Relaxed structures from a DFT study of Ga on Hf's site in HfSiO4 (I41/amd)

They can include metastable forms and reference structures, such as a clean host or a free molecule. Learned potentials proposed many of the starting structures, and made any amorphous part.

A periodic cell (GaHf41O168Si42, charge -3), relaxed in r2SCAN:
252
Lattice="-13.1625 0 5.9708 -6.5812 -13.1625 0 3.2906 3.2906 14.927" pbc="T T T"
O -4.289 -8.229 0.403
Si -3.29 -4.933 0.745
O -6.581 -10.507 1.093
O -6.579 -12.897 1.261
O -9.853 -12.739 1.817
O -3.266 -6.127 1.847
O -3.305 -3.709 1.82
Si -6.579 -11.609 2.241
Si -6.582 -4.835 2.24
Hf -3.29 -1.642 2.24
O -1.228 -1.707 2.671
O -5.349 -1.568 2.675
O -7.927 -8.224 2.913
O -5.22 -8.224 2.914
O -11.947 -11.534 3.313
O -7.792 -11.541 3.339
O -7.795 -4.906 3.339
O -5.369 -4.909 3.339
Hf -9.868 -11.505 3.73
Hf -9.87 -4.943 3.731
Hf -3.298 -4.944 3.735
Si -6.578 -1.613 3.734
Si -6.574 -8.223 3.759
O -9.869 -2.858 4.138
O -3.3 -2.861 4.149
O -3.274 -0.425 4.149
O -9.937 -9.469 4.191
O -9.937 -6.978 4.194
O -3.21 -6.978 4.195
O -13.082 -9.449 4.786
O -13.081 -6.995 4.787
O -6.578 -2.839 4.805
O -6.582 -0.412 4.832
O -0.004 -0.444 4.808
O -6.573 -9.449 4.863
O -6.575 -6.999 4.863
Hf -13.156 -11.501 5.224
Hf -6.58 -11.505 5.22
Si -9.869 -8.225 5.224
Hf -13.158 -4.945 5.217
Hf -6.583 -4.941 5.22
Si -9.871 -1.647 5.222
Si -3.29 -1.643 5.223
O -17.645 -11.533 5.616
O -15.221 -11.503 5.648
O -11.089 -11.54 5.644
O -8.651 -11.515 5.647
O -11.091 -4.905 5.646
O -8.657 -4.926 5.647
O -4.509 -4.929 5.648
O -2.07 -4.908 5.653
O -15.059 -8.224 6.186
O -11.061 -8.226 6.338
O -8.649 -8.226 6.305
O -4.49 -8.224 6.308
O -11.082 -1.669 6.306
O -8.654 -1.645 6.3
O -4.505 -1.637 6.305
O -2.075 -1.647 6.306
Si -16.449 -11.514 6.717
Si -9.871 -11.517 6.716
Hf -13.122 -8.228 6.719
Hf -6.573 -8.223 6.705
Si -9.874 -4.929 6.72
Si -3.293 -4.929 6.722
Hf -13.166 -1.677 6.706
Hf -6.583 -1.64 6.711
O -13.137 -10.307 7.132
O -6.579 -10.302 7.147
O -13.143 -6.16 7.133
O -6.59 -6.146 7.145
O -13.168 -3.739 7.124
O -6.591 -3.711 7.125
O -6.582 0.425 7.141
O 0.001 0.427 7.129
O -16.427 -10.323 7.822
O -9.871 -10.304 7.8
O -9.875 -6.147 7.798
O -3.292 -6.147 7.797
O -9.867 -3.718 7.806
O -3.299 -3.711 7.799
O -9.878 0.419 7.785
O -3.288 0.43 7.793
Si -13.158 -11.518 8.213
Hf -16.507 -8.224 8.198
Hf -9.866 -8.224 8.205
Hf -3.288 -8.225 8.209
Si -13.163 -4.946 8.208
Si -6.591 -4.924 8.208
Hf -9.879 -1.644 8.209
Hf -3.293 -1.643 8.216
Si 0.002 1.64 8.211
O -14.372 -8.231 8.602
O -7.798 -8.224 8.617
O -5.364 -8.23 8.62
O -11.934 -1.706 8.646
O -7.803 -1.646 8.617
O -5.369 -1.637 8.62
O -1.216 -1.638 8.62
O -11.931 -8.23 8.652
O -18.527 -11.545 9.308
O -14.371 -11.522 9.293
O -11.941 -11.514 9.291
O -14.374 -4.928 9.293
O -11.946 -4.939 9.285
O -7.804 -4.925 9.292
O -5.371 -4.921 9.274
O -1.216 1.633 9.289
O 1.219 1.643 9.289
Hf -16.454 -11.502 9.703
Si -13.177 -8.23 9.697
Si -6.583 -8.229 9.696
Hf -9.872 -4.933 9.705
Hf -3.297 -4.933 9.715
Si -13.165 -1.666 9.704
Si -6.588 -1.639 9.697
Si 0.003 -1.638 9.697
Hf -3.287 1.645 9.703
O -9.858 -9.444 10.117
O -9.865 -7.008 10.115
O -3.292 -7.02 10.109
O -9.863 -2.861 10.124
O -3.292 -2.844 10.111
O -9.865 -0.427 10.108
O -3.293 -0.419 10.089
O -16.373 -9.47 10.167
O -6.606 -9.451 10.766
O -13.173 -9.445 10.782
O -13.174 -7.013 10.78
O -6.585 -7.009 10.767
O -13.161 -2.871 10.797
O -6.589 -2.855 10.772
O -6.604 -0.419 10.769
O 0.025 -0.419 10.77
Si -16.431 -8.223 11.198
Si -9.868 -8.225 11.192
Si -3.29 -8.241 11.19
Hf -13.173 -4.94 11.193
Hf -6.574 -4.933 11.195
Si -9.868 -1.637 11.194
Si -3.291 -1.623 11.192
Hf -6.583 1.645 11.196
Hf 0.003 1.647 11.197
O -17.667 -11.525 11.614
O -15.229 -11.541 11.617
O -11.104 -4.935 11.586
O -8.675 -4.932 11.613
O -4.516 -4.933 11.555
O -2.07 -4.934 11.554
O -4.507 1.642 11.607
O -2.076 1.637 11.606
O 2.079 1.659 11.607
O -4.536 -8.302 12.221
O -4.537 -1.562 12.223
O -2.045 -1.562 12.224
O -15.226 -8.224 12.301
O -11.094 -8.232 12.257
O -8.656 -8.217 12.275
O -11.091 -1.626 12.264
O -8.657 -1.636 12.278
Hf -13.164 -8.225 12.686
Hf -6.569 -8.22 12.68
Si -9.902 -4.931 12.683
Si -3.292 -4.933 12.66
Hf -13.162 -1.643 12.683
Hf -6.57 -1.644 12.685
Hf -0.011 -1.647 12.687
Si -9.869 1.64 12.687
Si -3.291 1.636 12.692
O -13.163 -10.297 13.099
O -6.596 -10.302 13.094
O -13.161 -6.15 13.097
O -6.604 -6.146 13.074
O -13.156 -3.715 13.102
O -6.603 -3.717 13.075
O -6.59 0.437 13.098
O 0.014 0.436 13.094
O -3.292 -6.288 13.505
O -3.292 -3.575 13.5
O -9.874 -10.283 13.744
O -9.949 -6.16 13.741
O -9.949 -3.699 13.738
O -16.448 -10.304 13.76
O -9.875 0.428 13.771
O -3.291 0.439 13.784
Hf -9.872 -8.21 14.174
Hf -3.289 -8.167 14.192
Si -13.173 -4.933 14.177
Si -6.677 -4.932 14.171
Hf -3.29 -1.699 14.191
Hf -9.874 -1.648 14.179
Si -6.583 1.65 14.18
Si 0 1.649 14.178
O -14.374 -8.228 14.597
O -11.948 -8.226 14.582
O -7.808 -8.212 14.6
O -5.388 -8.245 14.567
O -11.948 -1.636 14.583
O -7.81 -1.649 14.602
O -5.388 -1.619 14.568
O -1.193 -1.617 14.57
O -7.978 -4.927 15.126
O -14.395 -4.932 15.238
O -11.973 -4.933 15.271
O -5.58 -4.935 15.323
O -7.801 1.649 15.255
O 1.214 1.63 15.257
O -5.369 1.667 15.257
O -1.215 1.669 15.256
Si -13.156 -8.226 15.672
Si -6.58 -8.223 15.671
Hf -9.907 -4.926 15.681
Ga -3.288 -4.935 15.67
Si -6.581 -1.639 15.671
Hf -9.87 1.652 15.673
Hf -3.289 1.686 15.666
O -3.291 -2.641 16.015
O -16.45 -9.447 16.059
O -9.878 -9.413 16.074
O -9.893 -6.998 16.087
O -9.894 -2.844 16.081
O -9.878 -0.418 16.088
O -3.29 -0.247 16.202
O -13.139 -9.444 16.745
O -13.155 -7.007 16.742
O -13.161 -2.855 16.741
O -6.57 -0.41 16.74
O -6.602 -7.028 16.772
O -6.6 -2.834 16.772
Si -9.876 -8.212 17.167
Hf -13.174 -4.933 17.173
Hf -6.514 -4.932 17.151
Si -9.877 -1.634 17.166
Hf -6.572 1.653 17.169
O -8.641 -4.928 17.538
O -11.08 -4.926 17.602
O -8.653 1.655 17.577
O -4.516 1.719 17.601
O -15.208 -8.298 18.195
O -11.09 -1.645 18.246
O -8.656 -1.62 18.237
O -11.087 -8.217 18.25
Si -9.826 -4.93 18.646
Hf -13.173 -8.22 18.657
Si -9.868 1.662 18.663
O -13.141 -6.148 19.051
O -13.146 -3.718 19.052
O -6.581 2.863 19.077
O -9.872 0.421 19.718
O -9.868 2.86 19.754
Si -13.066 -4.934 20.147
O -11.934 -1.654 20.573

A periodic cell (GaHf41O168Si42, charge -2, atomic moments summing to 0.9 μB), relaxed in r2SCAN:
252
Lattice="-13.1625 0 5.9708 -6.5812 -13.1625 0 3.2906 3.2906 14.927" pbc="T T T"
O -4.428 -8.227 0.381
Si -3.288 -4.934 0.748
O -6.582 -10.381 1.112
O -6.581 -12.796 1.204
O -9.866 -12.74 1.822
O -3.274 -6.137 1.841
O -3.295 -3.712 1.825
Si -6.581 -11.534 2.232
Si -6.581 -4.919 2.233
Hf -3.291 -1.645 2.243
O -1.221 -1.665 2.66
O -5.359 -1.625 2.661
O -7.88 -8.227 2.818
O -5.278 -8.226 2.82
O -11.95 -11.529 3.318
O -7.794 -11.52 3.329
O -7.795 -4.932 3.329
O -5.368 -4.934 3.33
Hf -9.871 -11.509 3.73
Si -6.58 -8.226 3.749
Hf -9.871 -4.946 3.732
Hf -3.294 -4.943 3.731
Si -6.58 -1.639 3.732
O -9.871 -2.863 4.144
O -3.286 -0.428 4.149
O -9.914 -9.462 4.173
O -9.913 -6.993 4.174
O -3.245 -6.991 4.176
O -3.292 -2.863 4.151
O -13.138 -9.446 4.805
O -13.138 -7.004 4.805
O -6.579 -2.856 4.811
O -6.582 -0.426 4.818
O -0.002 -0.435 4.812
O -6.58 -9.444 4.853
O -6.58 -7.009 4.853
Hf -13.161 -11.513 5.221
Hf -6.582 -11.508 5.222
Si -9.882 -8.227 5.224
Hf -13.161 -4.936 5.222
Hf -6.583 -4.944 5.222
Si -9.871 -1.649 5.224
Si -3.29 -1.645 5.227
O -17.653 -11.532 5.625
O -15.228 -11.515 5.643
O -11.092 -11.53 5.643
O -8.655 -11.519 5.643
O -11.091 -4.922 5.645
O -8.656 -4.933 5.644
O -4.507 -4.932 5.645
O -2.07 -4.924 5.648
O -15.175 -8.227 6.259
O -11.086 -8.227 6.323
O -8.663 -8.227 6.307
O -4.497 -8.226 6.31
O -11.084 -1.654 6.306
O -8.654 -1.647 6.304
O -4.506 -1.644 6.307
O -2.074 -1.647 6.308
Si -16.451 -11.519 6.718
Si -9.873 -11.52 6.717
Hf -13.164 -8.226 6.723
Hf -6.583 -8.227 6.714
Si -9.873 -4.933 6.72
Si -3.29 -4.933 6.722
Hf -13.163 -1.645 6.709
Hf -6.582 -1.646 6.711
O -13.155 -10.306 7.131
O -6.582 -10.303 7.143
O -13.156 -6.151 7.133
O -6.586 -6.15 7.14
O -13.163 -3.722 7.13
O -6.586 -3.716 7.13
O -6.582 0.425 7.135
O 0.001 0.425 7.133
O -16.438 -10.317 7.811
O -9.873 -10.305 7.799
O -3.29 -6.152 7.797
O -9.873 -6.149 7.8
O -9.868 -3.72 7.803
O -3.293 -3.715 7.799
O -9.874 0.421 7.792
O -3.29 0.428 7.797
Si -13.162 -11.52 8.211
Hf -16.503 -8.226 8.193
Hf -9.877 -8.227 8.204
Hf -3.291 -8.227 8.211
Si -13.162 -4.935 8.211
Si -6.586 -4.931 8.211
Hf -9.876 -1.644 8.211
Hf -3.29 -1.645 8.216
Si 0 1.641 8.212
O -14.381 -8.228 8.615
O -11.945 -8.228 8.637
O -7.804 -8.226 8.621
O -5.366 -8.229 8.622
O -11.941 -1.665 8.632
O -7.799 -1.649 8.62
O -5.368 -1.644 8.621
O -1.214 -1.644 8.621
O -18.53 -11.521 9.299
O -14.375 -11.524 9.293
O -11.945 -11.517 9.29
O -14.374 -4.929 9.296
O -11.944 -4.937 9.289
O -7.801 -4.931 9.291
O -5.367 -4.93 9.281
O -1.217 1.638 9.291
O 1.216 1.642 9.292
Hf -16.456 -11.508 9.701
Si -13.176 -8.228 9.7
Si -6.586 -8.229 9.698
Hf -9.871 -4.935 9.707
Hf -3.29 -4.936 9.707
Si -13.163 -1.651 9.703
Si -6.585 -1.645 9.701
Si 0.003 -1.644 9.701
Hf -3.291 1.644 9.704
O -16.409 -9.46 10.146
O -9.869 -9.444 10.115
O -9.871 -7.01 10.115
O -3.292 -7.02 10.11
O -9.869 -2.862 10.12
O -3.29 -2.851 10.112
O -9.869 -0.429 10.114
O -3.292 -0.424 10.103
O -13.169 -9.444 10.784
O -6.595 -9.449 10.772
O -13.169 -7.012 10.784
O -6.585 -7.012 10.775
O -13.16 -2.864 10.788
O -6.586 -2.861 10.778
O -6.591 -0.426 10.775
O 0.012 -0.424 10.774
Si -16.442 -8.226 11.197
Si -9.871 -8.228 11.193
Si -3.291 -8.238 11.194
Hf -13.164 -4.936 11.192
Hf -6.573 -4.936 11.199
Si -9.869 -1.642 11.196
Si -3.29 -1.634 11.197
Hf -6.584 1.642 11.196
Hf 0 1.644 11.201
O -17.67 -11.523 11.612
O -15.234 -11.529 11.614
O -11.092 -4.938 11.603
O -8.662 -4.938 11.609
O -4.508 -4.936 11.567
O -2.072 -4.936 11.566
O -4.508 1.642 11.607
O -2.077 1.64 11.606
O 2.076 1.653 11.607
O -4.526 -8.27 12.244
O -4.525 -1.602 12.247
O -2.056 -1.601 12.247
O -15.231 -8.226 12.29
O -11.09 -8.23 12.268
O -8.656 -8.226 12.273
O -11.088 -1.641 12.272
O -8.655 -1.643 12.277
Hf -13.162 -8.227 12.689
Hf -6.573 -8.225 12.688
Si -9.879 -4.937 12.688
Si -3.289 -4.935 12.669
Hf -13.161 -1.643 12.684
Hf -6.571 -1.648 12.689
Hf -0.008 -1.649 12.689
Si -9.872 1.64 12.688
Si -3.292 1.633 12.691
O -13.163 -10.3 13.101
O -6.591 -10.304 13.097
O -13.159 -6.152 13.097
O -6.584 -6.15 13.09
O -13.156 -3.719 13.1
O -6.584 -3.722 13.091
O -6.589 0.433 13.098
O 0.009 0.432 13.098
O -3.291 -6.236 13.601
O -3.291 -3.635 13.601
O -16.453 -10.305 13.765
O -9.874 -10.298 13.756
O -9.894 -6.159 13.759
O -9.894 -3.715 13.759
O -9.874 0.426 13.77
O -3.292 0.428 13.776
Hf -9.871 -8.227 14.179
Hf -3.291 -8.175 14.196
Si -13.16 -4.936 14.179
Si -6.599 -4.936 14.187
Hf -3.29 -1.696 14.198
Hf -9.87 -1.649 14.182
Si -6.583 1.645 14.18
Si -0.001 1.646 14.18
O -14.376 -8.228 14.595
O -11.947 -8.227 14.588
O -7.805 -8.225 14.597
O -5.381 -8.242 14.579
O -11.946 -1.644 14.588
O -7.805 -1.647 14.598
O -5.38 -1.63 14.58
O -1.2 -1.629 14.582
O -14.381 -4.935 15.245
O -7.862 -4.936 15.212
O -11.95 -4.937 15.261
O -5.446 -4.937 15.306
O -7.801 1.646 15.258
O 1.214 1.64 15.26
O -5.369 1.651 15.26
O -1.215 1.652 15.259
Si -13.159 -8.228 15.673
Si -6.582 -8.229 15.672
Hf -9.873 -4.936 15.685
Ga -3.293 -4.937 15.67
Si -6.582 -1.643 15.673
Hf -9.871 1.645 15.675
Hf -3.29 1.644 15.667
O -3.291 -2.782 16.039
O -16.453 -9.449 16.071
O -9.875 -9.44 16.082
O -9.88 -7.013 16.085
O -9.88 -2.856 16.085
O -9.875 -0.426 16.088
O -3.289 -0.366 16.132
O -13.152 -9.447 16.747
O -13.159 -7.011 16.748
O -13.16 -2.861 16.747
O -6.579 -0.42 16.747
O -6.597 -7.026 16.764
O -6.596 -2.846 16.766
Hf -6.53 -4.936 17.149
Si -9.875 -8.228 17.166
Hf -13.166 -4.936 17.168
Si -9.875 -1.642 17.167
Hf -6.577 1.646 17.17
O -11.084 -4.935 17.589
O -8.649 -4.935 17.565
O -8.655 1.651 17.578
O -4.51 1.663 17.586
O -15.22 -8.27 18.216
O -11.09 -8.226 18.246
O -11.091 -1.645 18.246
O -8.658 -1.634 18.245
Hf -13.171 -8.225 18.66
Si -9.852 -4.934 18.655
Si -9.871 1.658 18.663
O -13.161 -6.151 19.063
O -13.162 -3.722 19.063
O -6.576 2.858 19.073
O -9.873 0.429 19.73
O -9.871 2.864 19.748
Si -13.146 -4.937 20.159
O -11.938 -1.647 20.57

A periodic cell (GaHf15O64Si16, charge +1), relaxed in HSE06:
96
Lattice="6.5812 -6.5812 5.9708 6.5812 6.5812 5.9708 -6.5812 -6.5812 5.9708" pbc="T T T"
O -1.198 -1.669 2.657
O 1.225 -1.646 2.686
Si -0.004 -1.653 3.744
Hf 3.291 1.628 3.745
O 3.346 -2.845 4.152
O 3.318 -0.434 4.171
O -0.032 -2.847 4.847
O -0.038 -0.454 4.835
Hf -0.005 -4.945 5.222
Si 3.37 -1.647 5.246
O 2.072 -4.88 5.631
O 4.496 -4.931 5.63
O 2.089 1.635 5.647
O 4.518 1.623 5.639
O -4.507 -4.902 5.653
O -2.084 -4.907 5.651
O 2.128 -1.657 6.31
O 4.581 -1.618 6.331
Si -3.296 -4.908 6.733
Si 3.29 -4.909 6.706
Hf 0.081 -1.658 6.71
Si 3.307 1.633 6.722
Hf 6.616 4.95 6.747
O 0.041 -6.144 7.121
O 6.586 -6.104 7.147
O 6.579 -3.637 7.121
Ga 6.36 -1.689 7.068
O 6.519 0.362 7.09
O 6.593 2.815 7.129
O -0.037 -3.716 7.159
O -3.285 -6.133 7.806
O 3.288 -6.13 7.763
O -3.315 -3.707 7.833
O 3.309 -3.7 7.795
O 3.298 0.423 7.803
O 3.326 2.85 7.79
Hf -3.267 -8.214 8.229
Hf 3.32 -8.221 8.16
Si 0.013 -4.949 8.217
Si 6.591 -4.865 8.201
Hf 3.3 -1.63 8.25
Si 6.564 1.572 8.192
O 1.244 -8.342 8.531
O 1.232 -1.656 8.621
O 7.819 -1.651 8.584
O -1.172 -1.647 8.599
O -1.175 -8.095 8.661
O 5.364 -1.651 8.739
O -1.172 -5.033 9.332
O 1.227 -4.908 9.289
O 5.382 -4.887 9.29
O 7.795 -4.918 9.295
O 5.363 1.617 9.291
O 7.778 1.617 9.276
Si 0.069 -8.411 9.622
Hf 3.307 -4.894 9.686
Si 0.027 -1.653 9.707
Si 6.649 -1.65 9.729
Hf 3.275 1.648 9.709
Hf 9.87 1.662 9.701
O 3.29 -6.975 10.022
O 3.16 -9.414 10.098
O 3.287 -2.841 10.142
O 3.284 -0.421 10.145
O 9.938 -2.86 10.155
O 9.905 -0.431 10.151
O -0.101 -9.608 10.602
O 0.557 -7.168 10.73
O 0.012 -2.868 10.786
O 6.653 -2.858 10.803
O 0.022 -0.462 10.799
O 6.647 -0.436 10.792
Si 3.065 -8.149 11.074
Hf -0.011 -11.534 11.189
Hf 0.025 -4.89 11.22
Hf 6.581 -4.937 11.201
Si 3.306 -1.632 11.222
Si 9.92 -1.643 11.223
O 4.503 -4.96 11.617
O 2.087 -4.934 11.618
O 1.423 -7.842 11.674
O 4.021 -8.216 12.337
O 2.098 -1.642 12.305
O 4.527 -1.637 12.289
O 8.697 -1.643 12.263
O 11.128 -1.64 12.289
Si 3.295 -4.944 12.703
Hf 6.609 -1.648 12.674
O 6.588 -6.183 13.082
O 6.543 -3.746 13.118
O 3.228 -6.157 13.784
O 3.316 -3.72 13.775
Si 6.57 -4.981 14.177
Hf 3.347 -8.215 14.32
O 5.344 -5.057 15.228
O 7.796 -5.001 15.235

A periodic cell (GaHf15O64Si16, charge -1), relaxed in HSE06:
96
Lattice="6.5812 -6.5812 5.9708 6.5812 6.5812 5.9708 -6.5812 -6.5812 5.9708" pbc="T T T"
O -1.213 -1.647 2.656
O 1.214 -1.647 2.657
Si 0 -1.646 3.731
Hf 3.291 1.646 3.729
O 3.324 -2.856 4.155
O 3.323 -0.436 4.155
O 0 -2.859 4.806
O 0 -0.433 4.805
Hf -0.001 -4.946 5.217
Si 3.361 -1.646 5.245
O -4.498 -4.938 5.637
O -2.076 -4.934 5.641
O 2.077 -4.934 5.64
O 4.497 -4.939 5.636
O 2.077 1.641 5.64
O 4.499 1.646 5.636
O 2.118 -1.646 6.297
O 4.574 -1.646 6.328
Si -3.291 -4.936 6.716
Si 3.291 -4.936 6.716
Hf 0.001 -1.645 6.718
Ga 6.584 -1.642 6.713
Si 3.291 1.644 6.715
Hf 6.584 4.937 6.716
O 0.001 -6.143 7.133
O 6.581 -6.109 7.136
O 0 -3.721 7.126
O 6.581 -3.653 7.104
O 6.581 0.364 7.107
O 6.581 2.82 7.135
O -3.293 -6.151 7.792
O 3.294 -6.151 7.792
O -3.287 -3.73 7.796
O 3.288 -3.73 7.797
O 3.29 0.438 7.796
O 3.294 2.858 7.792
Hf -3.281 -8.228 8.217
Hf 3.281 -8.227 8.218
Si 0 -4.929 8.209
Si 6.581 -4.866 8.188
Hf 3.336 -1.646 8.205
Si 6.582 1.577 8.189
O -1.21 -8.224 8.603
O 1.211 -8.225 8.603
O -1.215 -1.647 8.62
O 1.214 -1.647 8.619
O 5.336 -1.645 8.694
O 7.821 -1.645 8.687
O -1.216 -4.923 9.278
O 1.217 -4.923 9.277
O 5.371 -4.903 9.278
O 7.791 -4.904 9.278
O 5.372 1.615 9.279
O 7.791 1.615 9.28
Si 0.001 -8.229 9.698
Hf 3.29 -4.935 9.703
Si 0 -1.647 9.702
Si 6.581 -1.646 9.704
Hf 3.287 1.642 9.704
Hf 9.876 1.643 9.699
O 3.261 -9.438 10.124
O 3.261 -7.017 10.125
O 3.272 -2.864 10.127
O 9.889 -2.863 10.127
O 3.273 -0.428 10.127
O 9.888 -0.429 10.127
O 0 -9.474 10.707
O 0 -6.992 10.721
O 0 -2.862 10.783
O 6.583 -2.855 10.8
O 0 -0.434 10.785
O 6.583 -0.436 10.801
Hf 0.001 -11.474 11.2
Si 3.223 -8.228 11.214
Hf 0.002 -4.983 11.202
Hf 6.581 -4.926 11.186
Si 3.282 -1.646 11.194
Si 9.88 -1.646 11.195
O 2.084 -4.936 11.608
O 4.505 -4.94 11.612
O 2.01 -8.228 12.296
O 4.466 -8.228 12.267
O 2.077 -1.646 12.28
O 4.496 -1.646 12.268
O 8.667 -1.646 12.27
O 11.087 -1.646 12.279
Si 3.29 -4.938 12.688
Hf 6.582 -1.647 12.688
O 6.582 -6.151 13.094
O 6.582 -3.731 13.106
O 3.292 -6.145 13.767
O 3.288 -3.722 13.763
Hf 3.244 -8.228 14.172
Si 6.581 -4.946 14.18
O 5.364 -4.957 15.247
O 7.799 -4.956 15.246

A periodic cell (GaHf15O64Si16, charge -2, net moment 1 μB), relaxed in HSE06:
96
Lattice="6.5812 -6.5812 5.9708 6.5812 6.5812 5.9708 -6.5812 -6.5812 5.9708" pbc="T T T"
O -1.216 -1.65 2.664
O 1.226 -1.651 2.665
Si 0.005 -1.651 3.728
Hf 3.3 1.644 3.727
O 3.299 -2.862 4.139
O 3.3 -0.44 4.139
O 0.005 -2.872 4.792
O 0.005 -0.43 4.793
Hf 0.004 -4.945 5.221
Si 3.286 -1.651 5.229
O -4.489 -4.947 5.63
O -2.07 -4.937 5.644
O 2.081 -4.937 5.643
O 4.499 -4.946 5.629
O 2.081 1.635 5.643
O 4.499 1.645 5.63
O 2.035 -1.65 6.262
O 4.44 -1.651 6.341
Si -3.288 -4.939 6.714
Si 3.298 -4.939 6.713
Hf 0.004 -1.651 6.719
Ga 6.585 -1.652 6.712
Si 3.298 1.638 6.713
Hf 6.587 4.931 6.708
O 0.005 -6.147 7.141
O 6.586 -3.796 7.086
O 0.006 -3.731 7.119
O 6.586 0.496 7.086
O 6.586 -6.202 7.165
O 6.586 2.901 7.166
O -3.29 -6.157 7.784
O 3.3 -6.156 7.784
O -3.281 -3.737 7.797
O 3.29 -3.738 7.797
O 3.29 0.436 7.798
O 3.3 2.855 7.784
Hf -3.282 -8.232 8.205
Hf 3.292 -8.232 8.208
Si 6.586 -4.951 8.198
Si 0.005 -4.931 8.211
Hf 3.343 -1.651 8.193
Si 6.587 1.65 8.198
O -1.211 -8.233 8.583
O 1.221 -8.233 8.583
O -1.21 -1.651 8.62
O 1.22 -1.651 8.62
O 5.294 -1.651 8.783
O 7.88 -1.651 8.786
O -1.222 -4.904 9.264
O 1.232 -4.904 9.264
O 5.374 -4.938 9.288
O 7.798 -4.937 9.289
O 5.375 1.636 9.288
O 7.798 1.636 9.289
Si 0.005 -8.232 9.678
Hf 3.292 -4.937 9.7
Si 0.005 -1.651 9.699
Si 6.586 -1.651 9.72
Hf 3.292 1.636 9.701
Hf 9.881 1.636 9.698
O 3.292 -9.444 10.109
O 3.292 -7.02 10.11
O 3.259 -2.878 10.134
O 9.914 -2.877 10.135
O 3.259 -0.424 10.134
O 9.915 -0.424 10.135
O 0.005 -9.524 10.615
O 0.005 -6.939 10.613
O 0.005 -2.866 10.778
O 6.586 -2.867 10.815
O 0.004 -0.436 10.778
O 6.586 -0.434 10.815
Hf 0.006 -11.475 11.207
Si 3.305 -8.232 11.199
Hf 0.006 -4.989 11.207
Hf 6.585 -4.938 11.191
Si 3.285 -1.651 11.186
Si 9.887 -1.651 11.187
O 2.092 -4.936 11.601
O 4.511 -4.946 11.615
O 4.557 -8.232 12.232
O 2.151 -8.232 12.312
O 2.085 -1.651 12.278
O 4.502 -1.651 12.257
O 8.671 -1.651 12.258
O 11.088 -1.651 12.279
Si 3.293 -4.943 12.685
Hf 6.585 -1.651 12.684
O 6.587 -6.152 13.09
O 6.587 -3.736 13.111
O 3.301 -6.145 13.768
O 3.291 -3.726 13.755
Hf 3.248 -8.232 14.161
Si 6.586 -4.952 14.182
O 5.36 -4.977 15.235
O 7.813 -4.978 15.234

A periodic cell (GaHf15O64Si16, charge -3), relaxed in HSE06:
96
Lattice="6.5812 -6.5812 5.9708 6.5812 6.5812 5.9708 -6.5812 -6.5812 5.9708" pbc="T T T"
O -1.226 -1.647 2.679
O 1.236 -1.649 2.681
Si 0.004 -1.65 3.728
Hf 3.303 1.646 3.726
O 3.288 -2.863 4.127
O 3.292 -0.439 4.128
O 0.002 -2.882 4.776
O 0.004 -0.419 4.777
Hf 0.004 -4.941 5.228
Si 3.227 -1.652 5.215
O -4.487 -4.944 5.624
O 2.081 -4.932 5.65
O 4.497 -4.943 5.624
O 2.082 1.629 5.649
O 4.497 1.642 5.624
O -2.071 -4.931 5.65
O 1.956 -1.65 6.209
O 4.322 -1.655 6.36
Si -3.292 -4.936 6.714
Si 3.302 -4.935 6.714
Hf 0.004 -1.651 6.726
Ga 6.584 -1.65 6.713
Si 3.303 1.633 6.713
Hf 6.587 4.932 6.701
O 0.005 -6.147 7.149
O 6.587 -3.912 7.069
O 0.006 -3.734 7.114
O 6.589 0.615 7.067
O 6.587 -6.277 7.215
O 6.585 2.981 7.22
O -3.295 -6.157 7.777
O 3.306 -6.156 7.778
O -3.283 -3.741 7.804
O 3.292 -3.741 7.804
O 3.293 0.438 7.803
O 3.305 2.853 7.778
Hf -3.286 -8.232 8.199
Hf 3.296 -8.232 8.2
Si 6.587 -5.009 8.212
Si 0.005 -4.927 8.213
Hf 3.352 -1.652 8.194
Si 6.587 1.709 8.212
O -1.216 -8.235 8.566
O 1.227 -8.233 8.566
O -1.213 -1.652 8.623
O 1.223 -1.651 8.623
O 5.241 -1.65 8.888
O 7.934 -1.649 8.891
O -1.232 -4.877 9.247
O 1.243 -4.878 9.247
O 5.374 -4.948 9.3
O 7.799 -4.948 9.3
O 5.374 1.645 9.299
O 7.798 1.646 9.301
Si 0.005 -8.232 9.662
Hf 3.289 -4.935 9.7
Si 0.005 -1.65 9.699
Si 6.587 -1.65 9.736
Hf 3.29 1.633 9.701
Hf 9.883 1.633 9.698
O 3.305 -9.445 10.097
O 3.299 -7.02 10.099
O 3.235 -2.888 10.151
O 9.939 -2.888 10.151
O 3.234 -0.413 10.151
O 9.941 -0.413 10.152
O 0.006 -9.577 10.511
O 0.004 -6.885 10.506
O 0.005 -2.868 10.775
O 6.586 -2.872 10.832
O 0.004 -0.432 10.774
O 6.585 -0.43 10.833
Hf 0.006 -11.465 11.207
Si 3.363 -8.233 11.186
Hf 0.006 -4.997 11.204
Hf 6.586 -4.942 11.198
Si 3.281 -1.651 11.185
Si 9.891 -1.651 11.185
O 4.51 -4.952 11.621
O 2.095 -4.938 11.594
O 4.633 -8.228 12.182
O 2.267 -8.239 12.329
O 2.087 -1.651 12.283
O 4.5 -1.651 12.251
O 8.672 -1.65 12.25
O 11.084 -1.652 12.284
Si 3.289 -4.948 12.685
Hf 6.585 -1.65 12.684
O 6.586 -6.149 13.086
O 6.588 -3.737 13.117
O 3.285 -3.728 13.749
O 3.297 -6.144 13.773
Hf 3.24 -8.233 14.161
Si 6.587 -4.955 14.184
O 5.349 -5.001 15.218
O 7.824 -5.003 15.218
